Relaxed structures: W3ReS4Se4

One point defect at a time was put into W3ReS4Se4: S vacancy (next to 1 Re and 2 W); S-on-Se antisite (site 2 of 2); Se-on-W antisite (site 1 of 3). The perfect cell has 24 atoms. Its lattice was held, and the atoms relaxed.

W3ReS4Se4 (Pmm2), spin-polarized, relaxed in r2SCAN+rVV10:
{"group": "Pmm2", "cell": {"a": 3.256, "b": 12.716, "c": 5.617}, "sites": [["Re", "1a", 0, 0, 0.1529], ["S", "2g", 0, 0.1223, 0.8325], ["S", "2h", 0.5, 0.1153, 0.3324], ["Se", "2g", 0, 0.3675, 0.1673], ["Se", "2h", 0.5, 0.3676, 0.6671], ["W", "1b", 0, 0.5, 0.8338], ["W", "1c", 0.5, 0, 0.6813], ["W", "1d", 0.5, 0.5, 0.3335]]}

A neutral S vacancy (next to 1 Re and 2 W) in W3ReS4Se4 (Pmm2), 24-atom cell, spin-polarized, relaxed in r2SCAN+rVV10:
23
Lattice="-3.2555 0 -5.6167 3.2555 0 -5.6167 0 -12.7156 0" pbc="T T T"
Re 0 -12.683 -10.31
Se 0 -8.054 -10.293
Se 0 -4.689 -10.294
W -1.572 -12.704 -7.529
W 1.572 -12.704 -7.529
Se -1.625 -8.053 -7.483
Se 1.625 -8.053 -7.483
Se -1.629 -4.684 -7.485
Se 1.629 -4.684 -7.485
W 0 -6.366 -6.55
S 0 -1.479 -6.494
Se 0 -8.054 -4.68
Se 0 -4.685 -4.674
Re 0 -0.073 -4.586
S -1.636 -11.197 -3.78
S 1.636 -11.197 -3.78
W -1.627 -6.371 -3.741
W 1.627 -6.371 -3.741
S -1.658 -1.504 -3.736
S 1.658 -1.504 -3.736
S 0 -11.199 -0.972
W 0 -6.371 -0.935
S 0 -1.478 -0.947

A neutral S vacancy (next to 1 Re and 2 W) in W3ReS4Se4 (Pmm2), 24-atom cell, spin-polarized, relaxed in rVV10:
23
Lattice="-3.3055 0 -5.7004 3.3055 0 -5.7004 0 -12.7215 0" pbc="T T T"
Re 0 -12.686 -10.464
Se 0 -8.091 -10.447
Se 0 -4.662 -10.447
W -1.605 -12.707 -7.637
W 1.605 -12.707 -7.637
Se -1.649 -8.092 -7.594
Se 1.649 -8.092 -7.594
Se -1.654 -4.656 -7.597
Se 1.654 -4.656 -7.597
W 0 -6.371 -6.647
S 0 -1.491 -6.598
Se 0 -8.093 -4.75
Se 0 -4.657 -4.744
Re 0 -0.063 -4.664
S -1.661 -11.18 -3.834
S 1.661 -11.18 -3.834
W -1.652 -6.377 -3.797
W 1.652 -6.377 -3.797
S -1.681 -1.521 -3.793
S 1.681 -1.521 -3.793
S 0 -11.178 -0.982
S 0 -1.497 -0.961
W 0 -6.376 -0.949

A neutral S-on-Se antisite (site 2 of 2) in W3ReS4Se4 (Pmm2), 24-atom cell, spin-polarized, relaxed in r2SCAN+rVV10:
24
Lattice="-3.2555 0 -5.6167 3.2555 0 -5.6167 0 -12.7156 0" pbc="T T T"
Re 0 -0.002 -10.372
Se 0 -8.052 -10.296
S 0 -4.817 -10.297
Se -1.63 -8.018 -7.49
Se 1.63 -8.018 -7.49
Se -1.629 -4.655 -7.49
Se 1.629 -4.655 -7.49
W -1.629 -0.005 -7.405
W 1.629 -0.005 -7.405
S 0 -11.165 -6.554
W 0 -6.339 -6.553
S 0 -1.558 -6.554
Re 0 -0.005 -4.753
Se 0 -8.019 -4.677
Se 0 -4.654 -4.678
W -1.643 -6.339 -3.755
W 1.643 -6.339 -3.755
S -1.627 -11.253 -3.747
S 1.627 -11.253 -3.747
S -1.63 -1.471 -3.748
S 1.63 -1.471 -3.748
S 0 -11.163 -0.939
W 0 -6.34 -0.919
S 0 -1.561 -0.935

A neutral S-on-Se antisite (site 2 of 2) in W3ReS4Se4 (Pmm2), 24-atom cell, spin-polarized, relaxed in rVV10:
24
Lattice="-3.3055 0 -5.7004 3.3055 0 -5.7004 0 -12.7215 0" pbc="T T T"
Se 0 -8.088 -10.451
S 0 -4.796 -10.452
Re 0 -0.003 -10.524
Se -1.655 -8.051 -7.603
Se 1.655 -8.051 -7.603
Se -1.654 -4.624 -7.603
Se 1.654 -4.624 -7.603
W -1.655 -0.005 -7.52
W 1.655 -0.005 -7.52
W 0 -6.34 -6.651
S 0 -11.155 -6.649
S 0 -1.575 -6.649
Re 0 -0.005 -4.818
Se 0 -8.052 -4.747
Se 0 -4.623 -4.748
S -1.653 -11.239 -3.802
S 1.653 -11.239 -3.802
W -1.67 -6.34 -3.813
W 1.67 -6.34 -3.813
S -1.656 -1.493 -3.804
S 1.656 -1.493 -3.804
S 0 -11.152 -0.952
W 0 -6.341 -0.932
S 0 -1.58 -0.947

A neutral Se-on-W antisite (site 1 of 3) in W3ReS4Se4 (Pmm2), 24-atom cell, spin-polarized, relaxed in r2SCAN+rVV10:
{"group": "Amm2", "cell": {"a": 12.716, "b": 6.511, "c": 11.233}, "sites": [["Re", "2a", 0, 0, 0.4223], ["Re", "2a", 0, 0, 0.9233], ["S", "4c", 0.1208, 0, 0.585], ["S", "4c", 0.1216, 0, 0.0855], ["S", "8f", 0.1159, 0.2486, 0.8368], ["Se", "2b", 0.5, 0, 0.5272], ["Se", "4c", 0.337, 0, 0.3961], ["Se", "4c", 0.3757, 0, 0.9213], ["Se", "8f", 0.3668, 0.2472, 0.1752], ["W", "2b", 0.5, 0, 0.0961], ["W", "4d", 0, 0.2497, 0.1647], ["W", "4e", 0.5, 0.2169, 0.3389]]}

A neutral Se-on-W antisite (site 1 of 3) in W3ReS4Se4 (Pmm2), 24-atom cell, spin-polarized, relaxed in rVV10:
{"group": "Amm2", "cell": {"a": 12.721, "b": 6.611, "c": 11.401}, "sites": [["Re", "2a", 0, 0, 0.4223], ["Re", "2a", 0, 0, 0.9235], ["S", "4c", 0.1223, 0, 0.585], ["S", "4c", 0.1233, 0, 0.0855], ["S", "8f", 0.1172, 0.2483, 0.8368], ["Se", "2b", 0.5, 0, 0.5271], ["Se", "4c", 0.3334, 0, 0.3958], ["Se", "4c", 0.3741, 0, 0.9216], ["Se", "8f", 0.3636, 0.2477, 0.1752], ["W", "2b", 0.5, 0, 0.0974], ["W", "4d", 0, 0.2498, 0.1646], ["W", "4e", 0.5, 0.2153, 0.3384]]}
